Relaxed structures: RbAu2PSe4

In RbAu2PSe4, one P atom in 4 was replaced by Ge, As or Sn. All runs used one cell of 32 atoms, in which the atoms and the lattice relaxed.

RbAu2PSe4 (I222), relaxed in r2SCAN:
{"group": "I222", "cell": {"a": 6.433, "b": 8.328, "c": 8.867}, "sites": [["Au", "4j", 0, 0.5, 0.1677], ["P", "2c", 0, 0, 0.5], ["Rb", "2a", 0, 0, 0], ["Se", "8k", 0.1879, 0.1642, 0.3529]]}

RbAu2PSe4 (I222), relaxed in r2SCAN+rVV10:
{"group": "I222", "cell": {"a": 6.417, "b": 8.112, "c": 8.657}, "sites": [["Au", "4j", 0, 0.5, 0.1716], ["P", "2c", 0, 0, 0.5], ["Rb", "2a", 0, 0, 0], ["Se", "8k", 0.188, 0.1695, 0.3508]]}

Ge substituting for P in RbAu2PSe4 (I222), 1 in 4, relaxed in r2SCAN:
{"group": "F222", "cell": {"a": 13.15, "b": 16.01, "c": 17.717}, "sites": [["Au", "16k", 0.0009, 0.2459, 0.3309], ["Au", "16k", 0.2472, 0.0013, 0.0811], ["Ge", "4b", 0, 0, 0.5], ["P", "4a", 0, 0, 0], ["P", "4c", 0.25, 0.25, 0.25], ["P", "4d", 0.25, 0.25, 0.75], ["Rb", "8g", 0, 0, 0.2511], ["Rb", "8h", 0.25, 0.25, 0.0009], ["Se", "16k", 0.093, 0.0846, 0.9268], ["Se", "16k", 0.1005, 0.0881, 0.4217], ["Se", "16k", 0.1542, 0.167, 0.1769], ["Se", "16k", 0.157, 0.1651, 0.6767]]}

Ge substituting for P in RbAu2PSe4 (I222), 1 in 4, relaxed in PBEsol:
{"group": "F222", "cell": {"a": 13.096, "b": 15.405, "c": 17.368}, "sites": [["Au", "16k", 0.0016, 0.2432, 0.332], ["Au", "16k", 0.2471, 0.0003, 0.0824], ["Ge", "4b", 0, 0, 0.5], ["P", "4a", 0, 0, 0], ["P", "4c", 0.25, 0.25, 0.25], ["P", "4d", 0.25, 0.25, 0.75], ["Rb", "8g", 0, 0, 0.2501], ["Rb", "8h", 0.25, 0.25, 0.0004], ["Se", "16k", 0.0927, 0.0887, 0.9253], ["Se", "16k", 0.1011, 0.0916, 0.4198], ["Se", "16k", 0.1534, 0.1638, 0.1753], ["Se", "16k", 0.1573, 0.1606, 0.6752]]}

Ge substituting for P in RbAu2PSe4 (I222), 1 in 4, relaxed in HSE06:
{"group": "F222", "cell": {"a": 13.128, "b": 16.283, "c": 18.031}, "sites": [["Au", "16k", 0.0015, 0.2444, 0.3297], ["Au", "16k", 0.2469, 0.0027, 0.0804], ["Ge", "4b", 0, 0, 0.5], ["P", "4a", 0, 0, 0], ["P", "4c", 0.25, 0.25, 0.25], ["P", "4d", 0.25, 0.25, 0.75], ["Rb", "8g", 0, 0, 0.2516], ["Rb", "8h", 0.25, 0.25, 0.001], ["Se", "16k", 0.0928, 0.0821, 0.9278], ["Se", "16k", 0.1, 0.0869, 0.4231], ["Se", "16k", 0.1546, 0.1695, 0.1779], ["Se", "16k", 0.1577, 0.167, 0.6779]]}

As substituting for P in RbAu2PSe4 (I222), 1 in 4, relaxed in r2SCAN:
{"group": "F222", "cell": {"a": 12.914, "b": 16.676, "c": 17.797}, "sites": [["As", "4b", 0, 0, 0.5], ["Au", "16k", 0.0002, 0.2493, 0.3333], ["Au", "16k", 0.2474, 0.0009, 0.0844], ["P", "4a", 0, 0, 0], ["P", "4c", 0.25, 0.25, 0.25], ["P", "4d", 0.25, 0.25, 0.75], ["Rb", "8g", 0, 0, 0.2488], ["Rb", "8h", 0.25, 0.25, 0.5002], ["Se", "16k", 0.0933, 0.0823, 0.9269], ["Se", "16k", 0.0992, 0.0848, 0.4215], ["Se", "16k", 0.1557, 0.1685, 0.1767], ["Se", "16k", 0.1562, 0.1681, 0.6768]]}

As substituting for P in RbAu2PSe4 (I222), 1 in 4, relaxed in PBEsol:
{"group": "F222", "cell": {"a": 12.84, "b": 16.023, "c": 17.528}, "sites": [["As", "4b", 0, 0, 0.5], ["Au", "16k", 0.0007, 0.2483, 0.3338], ["Au", "16k", 0.2473, 0.0009, 0.0849], ["P", "4a", 0, 0, 0], ["P", "4c", 0.25, 0.25, 0.25], ["P", "4d", 0.25, 0.25, 0.75], ["Rb", "8g", 0, 0, 0.2487], ["Rb", "8h", 0.25, 0.25, 0.5004], ["Se", "16k", 0.0934, 0.0861, 0.9256], ["Se", "16k", 0.0995, 0.0888, 0.4196], ["Se", "16k", 0.1554, 0.1649, 0.1753], ["Se", "16k", 0.1562, 0.1641, 0.6756]]}

As substituting for P in RbAu2PSe4 (I222), 1 in 4, relaxed in HSE06:
{"group": "F222", "cell": {"a": 12.919, "b": 17.07, "c": 18.102}, "sites": [["As", "4b", 0, 0, 0.5], ["Au", "16k", 0.0002, 0.2495, 0.3322], ["Au", "16k", 0.2473, 0.0011, 0.0832], ["P", "4a", 0, 0, 0], ["P", "4c", 0.25, 0.25, 0.25], ["P", "4d", 0.25, 0.25, 0.75], ["Rb", "8g", 0, 0, 0.2488], ["Rb", "8h", 0.25, 0.25, 0.0001], ["Se", "16k", 0.0929, 0.0795, 0.928], ["Se", "16k", 0.0984, 0.082, 0.4227], ["Se", "16k", 0.1563, 0.1711, 0.1778], ["Se", "16k", 0.1566, 0.1708, 0.6778]]}

Sn substituting for P in RbAu2PSe4 (I222), 1 in 4, relaxed in r2SCAN:
{"group": "F222", "cell": {"a": 13.203, "b": 16.117, "c": 17.834}, "sites": [["Au", "16k", 0.0006, 0.2453, 0.3299], ["Au", "16k", 0.2445, 0.0025, 0.0814], ["P", "4a", 0, 0, 0], ["P", "4c", 0.25, 0.25, 0.25], ["P", "4d", 0.25, 0.25, 0.75], ["Rb", "8g", 0, 0, 0.2491], ["Rb", "8h", 0.25, 0.25, 0.0009], ["Se", "16k", 0.0926, 0.0845, 0.9278], ["Se", "16k", 0.1067, 0.092, 0.4146], ["Se", "16k", 0.1535, 0.1681, 0.1775], ["Se", "16k", 0.1572, 0.1656, 0.6772], ["Sn", "4b", 0, 0, 0.5]]}

Sn substituting for P in RbAu2PSe4 (I222), 1 in 4, relaxed in PBEsol:
{"group": "F222", "cell": {"a": 13.134, "b": 15.528, "c": 17.494}, "sites": [["Au", "16k", 0.0014, 0.2426, 0.3309], ["Au", "16k", 0.2447, 0.0014, 0.0825], ["P", "4a", 0, 0, 0], ["P", "4c", 0.25, 0.25, 0.25], ["P", "4d", 0.25, 0.25, 0.75], ["Rb", "8g", 0, 0, 0.2483], ["Rb", "8h", 0.25, 0.25, 0.0004], ["Se", "16k", 0.0924, 0.0885, 0.9264], ["Se", "16k", 0.107, 0.0954, 0.4125], ["Se", "16k", 0.1527, 0.165, 0.1759], ["Se", "16k", 0.1575, 0.1613, 0.6758], ["Sn", "4b", 0, 0, 0.5]]}

Sn substituting for P in RbAu2PSe4 (I222), 1 in 4, relaxed in r2SCAN+rVV10:
{"group": "F222", "cell": {"a": 13.2, "b": 15.692, "c": 17.39}, "sites": [["Au", "16k", 0.0005, 0.2448, 0.3317], ["Au", "16k", 0.2445, 0.0014, 0.0832], ["P", "4a", 0, 0, 0], ["P", "4c", 0.25, 0.25, 0.25], ["P", "4d", 0.25, 0.25, 0.75], ["Rb", "8g", 0, 0, 0.2486], ["Rb", "8h", 0.25, 0.25, 0.0001], ["Se", "16k", 0.0922, 0.0876, 0.9267], ["Se", "16k", 0.1069, 0.0943, 0.4132], ["Se", "16k", 0.1532, 0.1655, 0.1764], ["Se", "16k", 0.1574, 0.1628, 0.6761], ["Sn", "4b", 0, 0, 0.5]]}

Sn substituting for P in RbAu2PSe4 (I222), 1 in 4, relaxed in HSE06:
{"group": "F222", "cell": {"a": 13.175, "b": 16.355, "c": 18.168}, "sites": [["Au", "16k", 0.0018, 0.243, 0.3287], ["Au", "16k", 0.2441, 0.0045, 0.081], ["P", "4a", 0, 0, 0], ["P", "4c", 0.25, 0.25, 0.25], ["P", "4d", 0.25, 0.25, 0.75], ["Rb", "8g", 0, 0, 0.2497], ["Rb", "8h", 0.25, 0.25, 0.001], ["Se", "16k", 0.0927, 0.0819, 0.9287], ["Se", "16k", 0.1057, 0.0913, 0.4164], ["Se", "16k", 0.1538, 0.1705, 0.1786], ["Se", "16k", 0.158, 0.1672, 0.6786], ["Sn", "4b", 0, 0, 0.5]]}
